Relaxed structures: FePt4Co3

Biaxial strain was applied to FePt4Co3 in the (001) plane. Positive strain is tensile. The atoms and the rest of the lattice relaxed, so that the only stress is the imposed one.

FePt4Co3 (P-4m2), spin-polarized, relaxed in PBEsol (VASP):
{"group": "P-4m2", "cell": {"a": 3.741, "c": 7.444}, "sites": [["Co", "1c", 0.5, 0.5, 0.5], ["Co", "2g", 0, 0.5, 0.264], ["Fe", "1d", 0, 0, 0.5], ["Pt", "1a", 0, 0, 0], ["Pt", "1b", 0.5, 0.5, 0], ["Pt", "2g", 0, 0.5, 0.7313]]}

FePt4Co3 (P-4m2), -0.75% biaxial strain in the (001) plane, spin-polarized, relaxed in PBEsol (VASP):
{"group": "P-4m2", "cell": {"a": 3.713, "c": 7.508}, "sites": [["Co", "1c", 0.5, 0.5, 0.5], ["Co", "2g", 0, 0.5, 0.2636], ["Fe", "1d", 0, 0, 0.5], ["Pt", "1a", 0, 0, 0], ["Pt", "1b", 0.5, 0.5, 0], ["Pt", "2g", 0, 0.5, 0.7314]]}

FePt4Co3 (P-4m2), +0.75% biaxial strain in the (001) plane, spin-polarized, relaxed in PBEsol (VASP):
{"group": "P-4m2", "cell": {"a": 3.769, "c": 7.379}, "sites": [["Co", "1c", 0.5, 0.5, 0.5], ["Co", "2g", 0, 0.5, 0.2648], ["Fe", "1d", 0, 0, 0.5], ["Pt", "1a", 0, 0, 0], ["Pt", "1b", 0.5, 0.5, 0], ["Pt", "2g", 0, 0.5, 0.7312]]}

FePt4Co3 (P-4m2), +1.5% biaxial strain in the (001) plane, spin-polarized, relaxed in PBEsol (VASP):
{"group": "P-4m2", "cell": {"a": 3.797, "c": 7.313}, "sites": [["Co", "1c", 0.5, 0.5, 0.5], ["Co", "2g", 0, 0.5, 0.2655], ["Fe", "1d", 0, 0, 0.5], ["Pt", "1a", 0, 0, 0], ["Pt", "1b", 0.5, 0.5, 0], ["Pt", "2g", 0, 0.5, 0.731]]}

FePt4Co3 (P-4m2), +1.5% biaxial strain in the (001) plane, other dimensions held, spin-polarized, relaxed in PBEsol (VASP):
{"group": "P-4m2", "cell": {"a": 3.797, "c": 7.444}, "sites": [["Co", "1c", 0.5, 0.5, 0.5], ["Co", "2g", 0, 0.5, 0.2636], ["Fe", "1d", 0, 0, 0.5], ["Pt", "1a", 0, 0, 0], ["Pt", "1b", 0.5, 0.5, 0], ["Pt", "2g", 0, 0.5, 0.7313]]}
